Relaxed structures from a DFT study of Ag on Cu's site in Cu2O (Pn-3m)

They can include metastable forms and reference structures, such as a clean host or a free molecule. Learned potentials proposed many of the starting structures, and made any amorphous part.

A periodic cell (Cu2O), relaxed in r2SCAN:
{"group": "P-1", "cell": {"a": 6.006, "b": 6.006, "c": 7.355, "alpha": 90.0, "beta": 90.0, "gamma": 120.0}, "sites": [["Cu", "1a", 0, 0, 0], ["Cu", "1c", 0, 0.5, 0], ["Cu", "1d", 0.5, 0, 0], ["Cu", "1e", 0.5, 0.5, 0], ["Cu", "2i", 0.1663, 0.3321, 0.3323], ["Cu", "2i", 0.1679, 0.8342, 0.3323], ["Cu", "2i", "1/3", 0.1667, 0.6677], ["Cu", "2i", 0.3343, 0.6663, 0.6678], ["O", "2i", 0.0006, 0.5003, 0.2499], ["O", "2i", 0.3327, 0.1664, 0.4176], ["O", "2i", 0.334, 0.1669, 0.9173]]}

A periodic cell (1 Ag, 35 Cu and 18 O atoms), relaxed in r2SCAN:
54
Lattice="0 -4.2466 -8.4931 -8.4931 0 4.2466 -4.2466 8.4931 0" pbc="T T T"
O -3.196 1.072 -7.444
Cu -4.202 -2.126 -6.401
Cu -2.146 0.025 -6.367
Cu -4.244 2.123 -6.371
Cu -6.344 4.24 -6.381
O -5.262 -1.05 -5.361
O -1.107 -1.041 -5.3
O -9.582 3.203 -5.295
O -5.288 3.194 -5.314
Cu -4.24 0.027 -4.276
Cu -6.346 2.121 -4.269
Ag -8.488 -4.243 -4.246
Cu -2.147 -2.123 -4.243
Cu -6.272 -2.038 -4.194
Cu -8.47 -0.008 -4.248
Cu -10.628 2.141 -4.235
Cu -4.213 4.239 -4.25
Cu -8.506 4.251 -4.247
O -7.398 1.059 -3.208
O -3.224 1.109 -3.191
O -7.438 5.293 -3.187
O -7.265 -3.029 -3.034
Cu -2.217 -0.057 -2.203
Cu -4.303 6.286 -2.202
Cu -6.338 0.02 -2.128
Cu -8.454 2.096 -2.135
Cu -4.279 2.151 -2.113
Cu -6.391 4.227 -2.123
Cu -8.489 6.368 -2.125
Cu -8.431 -2.037 -2.046
Cu -10.517 4.305 -2.042
O -5.463 7.281 -1.211
O -5.292 -1.047 -1.063
O -9.512 3.134 -1.056
O -5.334 3.189 -1.041
Cu -6.462 6.289 -0.055
Cu -8.521 0.009 0.001
Cu -4.227 -0.002 -0.001
Cu -10.614 2.12 -0.002
Cu -6.384 2.126 0.019
Cu -2.104 2.108 -0.015
Cu -8.493 4.218 0.024
Cu -4.262 4.257 -0.004
Cu -10.584 6.372 -0.005
O -3.15 1.047 1.048
O -7.442 1.051 1.062
O -11.627 5.289 1.051
O -7.475 5.301 1.109
Cu -6.389 0.008 2.133
Cu -8.487 2.12 2.119
Cu -10.587 4.223 2.118
Cu -6.369 4.246 2.12
Cu -8.531 6.378 2.152
O -9.534 3.174 3.192

A periodic cell (1 Ag, 79 Cu and 40 O atoms), relaxed in r2SCAN:
120
Lattice="4.2466 8.4931 8.4931 8.4931 -4.2466 8.4931 4.2466 8.4931 -8.4931" pbc="T T T"
Cu 6.372 6.365 -4.235
Cu 4.255 8.504 -4.238
Cu 6.39 10.629 -4.223
O 5.299 5.309 -3.185
O 5.315 9.563 -3.176
Cu 2.135 4.268 -2.136
Cu 6.365 4.251 -2.126
Cu 4.247 6.379 -2.125
Cu 8.481 6.38 -2.13
Cu 6.373 8.501 -2.118
Cu 8.498 10.613 -2.117
O 3.222 3.226 -1.089
O 7.435 7.44 -1.06
O 7.423 11.668 -1.065
Ag 0.002 0.002 0.001
Cu 6.371 2.126 0.002
Cu 8.499 4.239 -0.007
Cu 4.276 4.271 -0.003
Cu 6.382 6.377 0.003
Cu 10.63 6.363 -0.004
Cu 4.247 8.495 0
Cu 8.494 8.499 -0.001
Cu 6.368 10.609 0.001
Cu 8.481 12.733 -0.006
Cu 2.216 2.212 0.061
O 9.572 5.294 1.05
O 5.32 1.063 1.066
O 5.331 5.321 1.074
O 5.308 9.55 1.065
O 9.549 9.564 1.056
O 9.536 13.806 1.05
O 1.219 1.211 1.214
Cu 4.278 2.138 2.137
Cu 8.487 2.122 2.136
Cu 10.624 4.24 2.124
Cu 2.141 4.273 2.136
Cu 6.389 4.253 2.128
Cu 4.251 6.374 2.123
Cu 8.516 6.36 2.111
Cu 6.376 8.491 2.118
Cu 10.6 8.507 2.123
Cu 8.485 10.615 2.122
Cu 10.599 12.745 2.11
Cu 8.49 14.864 2.128
Cu 2.217 0.058 2.215
Cu 12.801 6.455 2.21
O 3.227 -1.085 3.227
O 3.195 3.191 3.188
O 7.443 3.194 3.196
O 11.691 3.194 3.192
O 7.448 7.426 3.162
O 11.634 7.453 3.211
O 7.431 11.672 3.194
O 11.652 11.673 3.166
Cu 8.498 0.003 4.248
Cu 10.621 2.134 4.244
Cu 4.269 4.238 4.238
Cu 6.392 6.371 4.229
Cu 8.485 8.492 4.237
Cu 6.367 10.609 4.249
Cu 10.6 10.616 4.238
Cu 8.49 12.74 4.246
Cu 12.709 12.74 4.222
Cu 4.279 0.002 4.273
Cu 6.387 2.128 4.257
Cu 8.502 4.251 4.258
Cu 10.595 6.372 4.266
Cu 12.717 8.505 4.257
O 5.335 1.07 5.329
O 9.557 1.072 5.3
O 5.352 5.29 5.284
O 9.538 5.317 5.333
O 5.298 9.547 5.301
O 9.544 9.549 5.299
O 13.791 9.551 5.307
O 13.761 13.826 5.268
Cu 4.185 6.287 6.285
Cu 14.77 12.683 6.282
Cu 8.499 -2.123 6.366
Cu 6.389 -0.003 6.384
Cu 8.503 2.128 6.371
Cu 6.387 4.236 6.371
Cu 10.611 4.251 6.376
Cu 8.47 6.382 6.385
Cu 12.735 6.368 6.372
Cu 6.364 8.502 6.37
Cu 10.598 8.491 6.367
Cu 14.845 8.469 6.358
Cu 8.501 10.622 6.358
Cu 12.71 10.606 6.359
O 15.771 11.533 7.283
O 7.453 -1.064 7.442
O 7.439 3.179 7.438
O 11.679 3.192 7.429
O 11.657 7.422 7.421
O 7.416 7.451 7.446
O 11.668 11.682 7.429
Cu 14.772 10.531 8.432
Cu 8.507 0.009 8.498
Cu 6.371 2.125 8.494
Cu 10.619 2.133 8.493
Cu 8.494 4.244 8.495
Cu 6.359 6.381 8.498
Cu 10.605 6.365 8.491
Cu 8.49 8.505 8.502
Cu 12.711 8.472 8.497
O 9.564 1.075 9.559
O 9.553 5.303 9.554
O 13.766 9.518 9.582
Cu 8.489 2.129 10.611
Cu 10.613 4.241 10.613
Cu 8.507 6.363 10.625
Cu 12.739 6.363 10.618
Cu 10.623 8.493 10.621
Cu 14.853 8.475 10.629
O 11.671 3.178 11.671
O 11.688 7.432 11.68
Cu 10.597 2.113 12.719
Cu 12.732 4.238 12.732
Cu 10.615 6.377 12.729

A periodic cell (80 Cu and 40 O atoms), relaxed in r2SCAN:
120
Lattice="4.2466 8.4931 8.4931 8.4931 -4.2466 8.4931 4.2466 8.4931 -8.4931" pbc="T T T"
Cu 6.38 10.614 -4.255
Cu 6.365 6.374 -4.25
Cu 4.246 8.493 -4.247
O 5.308 5.309 -3.185
O 5.308 9.561 -3.195
Cu 2.123 4.247 -2.123
Cu 6.374 4.252 -2.12
Cu 4.243 6.365 -2.119
Cu 8.493 6.37 -2.123
Cu 6.372 8.502 -2.132
Cu 8.49 10.609 -2.132
Cu 6.37 12.739 -2.123
O 3.193 3.187 -1.068
O 7.426 7.433 -1.069
O 7.44 11.68 -1.068
Cu 0 0 0
Cu 2.133 2.121 -0.009
Cu 6.37 2.123 0
Cu 4.25 4.245 -0.001
Cu 8.502 4.243 0.009
Cu 6.365 6.374 -0.003
Cu 10.621 6.366 0.003
Cu 4.247 8.493 0
Cu 8.484 8.497 -0.009
Cu 6.38 10.614 -0.009
Cu 8.497 12.739 -0.002
O 1.062 1.068 1.052
O 5.307 1.055 1.053
O 5.308 5.309 1.062
O 9.56 5.307 1.069
O 9.554 9.548 1.053
O 5.309 9.561 1.052
O 9.555 13.802 1.062
Cu 2.126 0.009 2.114
Cu 4.244 2.116 2.115
Cu 8.496 2.131 2.132
Cu 2.123 4.247 2.123
Cu 10.614 4.237 2.132
Cu 6.374 4.252 2.127
Cu 4.243 6.365 2.128
Cu 8.493 6.37 2.123
Cu 12.743 6.374 2.119
Cu 6.372 8.502 2.115
Cu 10.612 8.488 2.12
Cu 8.49 10.608 2.115
Cu 6.37 12.74 2.123
Cu 10.62 12.745 2.126
Cu 8.49 14.858 2.128
O 3.179 -1.06 3.178
O 3.193 3.187 3.179
O 7.433 3.191 3.193
O 11.678 3.179 3.194
O 7.426 7.433 3.178
O 11.678 7.431 3.185
O 7.439 11.68 3.179
O 11.679 11.684 3.193
Cu 4.237 0.004 4.238
Cu 8.489 0.001 4.248
Cu 6.37 2.123 4.247
Cu 4.251 4.246 4.245
Cu 6.365 6.374 4.244
Cu 10.621 6.366 4.25
Cu 4.246 8.493 4.247
Cu 8.484 8.497 4.238
Cu 12.736 8.494 4.248
Cu 6.379 10.614 4.238
Cu 10.616 10.616 4.246
Cu 8.497 12.739 4.245
Cu 10.607 2.125 4.255
Cu 8.502 4.243 4.255
Cu 12.749 12.736 4.255
O 5.307 1.055 5.3
O 9.547 1.06 5.314
O 5.308 5.309 5.309
O 9.56 5.307 5.315
O 9.553 9.548 5.3
O 5.308 9.561 5.299
O 13.793 9.553 5.314
O 13.807 13.8 5.315
Cu 8.496 -2.119 6.366
Cu 6.366 -0.005 6.367
Cu 8.496 2.131 6.378
Cu 10.614 4.238 6.379
Cu 6.374 4.252 6.373
Cu 4.244 6.365 6.374
Cu 8.493 6.37 6.37
Cu 12.743 6.374 6.365
Cu 6.372 8.502 6.361
Cu 10.612 8.488 6.366
Cu 8.49 10.609 6.361
Cu 12.743 10.624 6.378
Cu 14.86 12.73 6.379
O 7.432 -1.062 7.431
O 7.433 3.191 7.44
O 11.678 3.179 7.441
O 7.426 7.433 7.425
O 11.678 7.431 7.431
O 11.68 11.684 7.44
O 15.925 11.672 7.441
Cu 8.489 0.001 8.495
Cu 6.37 2.124 8.493
Cu 10.607 2.125 8.502
Cu 8.502 4.243 8.502
Cu 6.365 6.374 8.49
Cu 10.621 6.366 8.496
Cu 8.484 8.497 8.484
Cu 12.735 8.494 8.494
Cu 14.853 10.619 8.502
O 9.547 1.06 9.561
O 9.56 5.307 9.562
O 13.793 9.553 9.56
Cu 8.496 2.131 10.625
Cu 10.614 4.237 10.625
Cu 8.493 6.37 10.616
Cu 12.743 6.375 10.612
Cu 10.612 8.488 10.613
O 11.678 3.179 11.688
O 11.678 7.431 11.678
Cu 10.607 2.125 12.749
Cu 10.621 6.366 12.743

A periodic cell (1 Ag, 35 Cu and 18 O atoms), relaxed in r2SCAN:
54
Lattice="0 -4.2466 -8.4931 -8.4931 0 4.2466 -4.2466 8.4931 0" pbc="T T T"
O -3.182 1.154 -7.437
Cu -4.251 -2.087 -6.382
Cu -2.141 0.06 -6.39
Cu -4.269 2.2 -6.395
Cu -6.387 4.306 -6.393
Cu -6.384 0.008 -6.345
O -9.593 3.238 -5.354
O -5.344 -1.089 -5.311
O -1.155 -1.016 -5.286
O -5.358 3.221 -5.336
Cu -2.169 -2.147 -4.253
Cu -4.31 0.029 -4.285
Cu -6.386 2.122 -4.283
Cu -10.628 2.184 -4.278
Cu -8.523 4.241 -4.252
Cu -4.285 4.272 -4.27
Cu -8.489 0.039 -4.242
Cu -6.316 -2.093 -4.123
O -3.263 1.137 -3.258
O -7.361 1.024 -3.185
O -7.43 5.248 -3.185
O -7.308 -3.071 -2.948
Cu -2.27 -0.04 -2.268
Cu -4.345 6.323 -2.225
Cu -6.308 -0.028 -2.111
Cu -8.402 2.059 -2.095
Cu -4.264 2.178 -2.135
Cu -6.334 4.217 -2.139
Cu -8.458 6.341 -2.116
Cu -8.465 -2.037 -1.988
Cu -10.492 4.272 -2.023
O -5.498 7.339 -1.247
O -5.237 -1.061 -1.04
O -9.453 3.127 -1.043
O -5.279 3.212 -1.018
Cu -6.454 6.33 -0.064
Cu -8.538 0.043 -0.017
Cu -4.217 0.051 0
Cu -10.603 2.137 -0.019
Cu -6.361 2.162 0.029
Cu -2.117 2.204 -0.01
Cu -8.438 4.208 0.046
Cu -4.234 4.311 0.018
Cu -10.593 6.407 0.003
O -7.473 1.105 1.045
O -3.169 1.141 1.04
O -11.671 5.321 1.02
O -7.439 5.327 1.11
Cu -6.431 0.039 2.103
Cu -8.509 2.166 2.127
Cu -10.617 4.284 2.102
Cu -8.516 6.4 2.129
O -9.552 3.248 3.174
Ag -8.528 0.083 4.216

A periodic cell (1 Ag, 79 Cu and 40 O atoms), relaxed in r2SCAN:
120
Lattice="4.2466 8.4931 8.4931 8.4931 -4.2466 8.4931 4.2466 8.4931 -8.4931" pbc="T T T"
Cu 6.384 6.339 -4.238
Cu 6.385 10.614 -4.221
O 5.294 5.304 -3.184
O 5.305 9.541 -3.185
Cu 6.358 4.245 -2.121
Cu 4.237 6.366 -2.123
Cu 8.469 6.381 -2.144
Cu 6.37 8.493 -2.121
Cu 8.49 10.618 -2.121
O 3.18 3.186 -1.061
O 7.43 7.436 -1.058
O 7.435 11.683 -1.059
Cu 4.25 4.243 -0.004
Cu 8.489 4.251 -0.009
Cu 6.369 6.372 -0.004
Cu 10.613 6.395 -0.004
Cu 4.25 8.487 -0.01
Cu 8.485 8.505 -0.007
Cu 6.378 10.616 -0.005
Cu 10.605 10.625 -0.004
Cu 8.487 12.754 0.001
Cu 2.192 2.179 0.107
O 9.553 5.319 1.04
O 5.306 9.556 1.044
O 5.311 1.047 1.055
O 5.313 5.304 1.052
O 9.537 9.573 1.051
O 9.541 13.83 1.053
O 1.202 1.172 1.262
Cu 4.264 2.113 2.132
Cu 8.488 2.126 2.131
Cu 6.375 4.247 2.116
Cu 10.605 4.264 2.116
Cu 4.247 6.359 2.114
Cu 8.495 6.382 2.104
Cu 6.37 8.503 2.108
Cu 10.588 8.515 2.121
Cu 8.479 10.623 2.122
Cu 10.599 12.754 2.104
Cu 8.483 14.883 2.123
Cu 2.225 0.015 2.233
Cu 2.136 4.256 2.153
Cu 12.787 6.435 2.242
O 3.255 -1.135 3.216
O 3.199 3.174 3.198
O 7.434 3.193 3.186
O 11.661 3.199 3.178
O 7.435 7.444 3.164
O 11.615 7.459 3.211
O 7.425 11.673 3.198
O 11.644 11.67 3.159
Cu 8.503 0.003 4.247
Cu 6.375 2.125 4.243
Cu 10.611 2.129 4.241
Cu 4.272 4.231 4.238
Cu 6.382 6.377 4.223
Cu 8.479 8.504 4.239
Cu 10.594 10.619 4.24
Cu 12.702 12.745 4.207
Cu 4.286 -0.029 4.26
Cu 8.498 4.242 4.25
Cu 12.729 4.236 4.255
Cu 10.578 6.371 4.263
Cu 12.705 8.501 4.26
Cu 6.356 10.614 4.252
Cu 8.482 12.736 4.253
O 13.754 13.836 5.249
O 5.313 1.072 5.311
O 9.565 1.059 5.307
O 5.352 5.291 5.279
O 9.54 5.298 5.33
O 13.785 9.545 5.307
O 5.278 9.556 5.301
O 9.536 9.56 5.306
Cu 4.184 6.29 6.274
Cu 14.756 12.678 6.254
Cu 8.486 -2.11 6.367
Cu 6.375 0.011 6.372
Cu 10.611 -0.001 6.378
Cu 8.502 2.118 6.366
Cu 6.383 4.235 6.364
Cu 10.612 4.234 6.375
Cu 8.469 6.377 6.363
Cu 12.743 6.365 6.363
Cu 6.35 8.503 6.357
Cu 10.601 8.499 6.362
Cu 14.85 8.473 6.36
Cu 8.479 10.614 6.373
Cu 12.713 10.613 6.359
O 15.768 11.544 7.264
O 7.441 -1.044 7.438
O 7.431 3.169 7.425
O 11.675 3.176 7.435
O 7.414 7.449 7.419
O 11.678 7.439 7.406
O 11.666 11.681 7.434
Cu 14.781 10.542 8.427
Ag 8.483 -4.22 8.482
Cu 8.498 0.017 8.502
Cu 10.615 2.117 8.499
Cu 8.502 4.227 8.472
Cu 6.36 6.387 8.483
Cu 10.634 6.362 8.465
Cu 8.482 8.498 8.484
Cu 12.724 8.486 8.493
Cu 10.611 10.612 8.491
O 9.584 5.28 9.511
O 9.565 1.061 9.574
O 13.777 9.53 9.579
Cu 8.487 2.124 10.615
Cu 10.627 4.226 10.596
Cu 8.539 6.328 10.597
Cu 12.748 6.37 10.607
Cu 10.626 8.486 10.606
Cu 14.851 8.48 10.631
O 11.674 3.167 11.67
O 11.698 7.438 11.67
Cu 10.594 2.107 12.72
Cu 12.723 4.245 12.723
Cu 10.616 6.382 12.713

A periodic cell (Cu2O), relaxed in HSE06:
{"group": "P-1", "cell": {"a": 6.006, "b": 6.006, "c": 7.355, "alpha": 90.0, "beta": 90.0, "gamma": 120.0}, "sites": [["Cu", "1a", 0, 0, 0], ["Cu", "1c", 0, 0.5, 0], ["Cu", "1d", 0.5, 0, 0], ["Cu", "1e", 0.5, 0.5, 0], ["Cu", "2i", 0.1664, 0.3329, 0.3329], ["Cu", "2i", 0.1671, 0.8335, 0.3328], ["Cu", "2i", 0.3334, 0.1667, 0.6667], ["Cu", "2i", 0.3336, 0.6665, 0.6673], ["O", "2i", 0.0003, 0.5001, 0.2498], ["O", "2i", 0.333, 0.1665, 0.4168], ["O", "2i", 0.3337, 0.1668, 0.9167]]}

A periodic cell (1 Ag, 35 Cu and 18 O atoms), relaxed in HSE06:
54
Lattice="0 -4.2466 -8.4931 -8.4931 0 4.2466 -4.2466 8.4931 0" pbc="T T T"
O -3.194 1.074 -7.446
Cu -4.21 -2.127 -6.397
Cu -2.142 0.021 -6.375
Cu -4.243 2.132 -6.378
Cu -6.348 4.243 -6.377
O -5.262 -1.049 -5.36
O -1.107 -1.04 -5.3
O -9.579 3.201 -5.3
O -5.289 3.196 -5.314
Cu -2.147 -2.129 -4.251
Cu -4.243 0.03 -4.278
Cu -6.35 2.131 -4.262
Cu -4.217 4.245 -4.252
Ag -8.488 -4.244 -4.247
Cu -6.272 -2.043 -4.201
Cu -8.476 -0.003 -4.248
Cu -10.628 2.137 -4.244
Cu -8.5 4.245 -4.249
O -7.401 1.061 -3.207
O -3.222 1.108 -3.194
O -7.438 5.293 -3.188
O -7.27 -3.03 -3.036
Cu -2.213 -0.051 -2.199
Cu -4.295 6.288 -2.199
Cu -4.243 -2.123 -2.124
Cu -6.346 0.017 -2.124
Cu -8.46 2.1 -2.134
Cu -4.273 2.146 -2.115
Cu -6.384 4.231 -2.125
Cu -8.437 -2.04 -2.049
Cu -10.519 4.298 -2.048
O -5.46 7.28 -1.21
O -5.294 -1.045 -1.06
O -9.512 3.136 -1.054
O -5.331 3.187 -1.042
Cu -8.516 0.003 0.002
Cu -4.232 0.004 0
Cu -10.613 2.122 -0.001
Cu -6.382 2.117 0.013
Cu -2.103 2.111 -0.006
Cu -8.491 4.216 0.027
Cu -4.255 4.251 -0.003
Cu -6.46 6.293 -0.048
Cu -10.586 6.376 0.002
O -3.153 1.048 1.052
O -7.443 1.051 1.063
O -11.627 5.287 1.051
O -7.473 5.298 1.108
Cu -6.384 0.005 2.127
Cu -8.488 2.115 2.128
Cu -10.591 4.227 2.126
Cu -6.368 4.247 2.12
Cu -8.523 6.376 2.147
O -9.537 3.174 3.195

A periodic cell (Cu2O), relaxed in DD-RSH-CAM:
{"group": "P-1", "cell": {"a": 6.006, "b": 6.006, "c": 7.355, "alpha": 90.0, "beta": 90.0, "gamma": 120.0}, "sites": [["Cu", "1a", 0, 0, 0], ["Cu", "1c", 0, 0.5, 0], ["Cu", "1d", 0.5, 0, 0], ["Cu", "1e", 0.5, 0.5, 0], ["Cu", "2i", 0.1664, 0.333, 0.333], ["Cu", "2i", 0.167, 0.8335, 0.333], ["Cu", "2i", 0.3333, 0.1667, 0.6667], ["Cu", "2i", 0.3335, 0.6665, 0.6671], ["O", "2i", 0.0003, 0.5001, 0.2497], ["O", "2i", 0.3329, 0.1665, 0.4168], ["O", "2i", 0.3337, 0.1668, 0.9166]]}

A periodic cell (1 Ag, 35 Cu and 18 O atoms), relaxed in DD-RSH-CAM:
54
Lattice="0 -4.2466 -8.4931 -8.4931 0 4.2466 -4.2466 8.4931 0" pbc="T T T"
O -3.194 1.075 -7.445
Cu -4.21 -2.126 -6.397
Cu -2.141 0.02 -6.376
Cu -4.243 2.135 -6.383
Cu -6.346 4.243 -6.379
O -5.263 -1.048 -5.359
O -1.105 -1.038 -5.298
O -9.58 3.199 -5.301
O -5.29 3.194 -5.317
Cu -2.147 -2.129 -4.251
Cu -4.243 0.031 -4.278
Cu -6.351 2.13 -4.263
Cu -4.217 4.243 -4.255
Ag -8.488 -4.244 -4.247
Cu -6.273 -2.044 -4.203
Cu -8.476 -0.004 -4.248
Cu -10.631 2.139 -4.245
Cu -8.502 4.244 -4.25
O -7.401 1.061 -3.206
O -3.222 1.107 -3.194
O -7.44 5.292 -3.19
O -7.268 -3.027 -3.033
Cu -2.212 -0.048 -2.197
Cu -4.293 6.288 -2.199
Cu -4.243 -2.123 -2.124
Cu -6.346 0.016 -2.123
Cu -8.461 2.1 -2.134
Cu -4.272 2.146 -2.115
Cu -6.385 4.232 -2.126
Cu -8.439 -2.04 -2.049
Cu -10.52 4.295 -2.049
O -5.461 7.277 -1.213
O -5.291 -1.044 -1.058
O -9.512 3.137 -1.054
O -5.33 3.187 -1.043
Cu -8.516 0.004 0.006
Cu -4.23 0.004 0.001
Cu -10.613 2.122 -0.001
Cu -6.381 2.117 0.013
Cu -2.1 2.109 -0.004
Cu -8.491 4.215 0.027
Cu -4.256 4.252 -0.003
Cu -6.459 6.294 -0.046
Cu -10.586 6.377 0.003
O -11.629 5.286 1.05
O -3.152 1.05 1.053
O -7.442 1.052 1.066
O -7.473 5.297 1.107
Cu -6.386 0.005 2.13
Cu -8.488 2.112 2.132
Cu -10.592 4.227 2.127
Cu -6.368 4.248 2.12
Cu -8.523 6.375 2.147
O -9.538 3.173 3.195
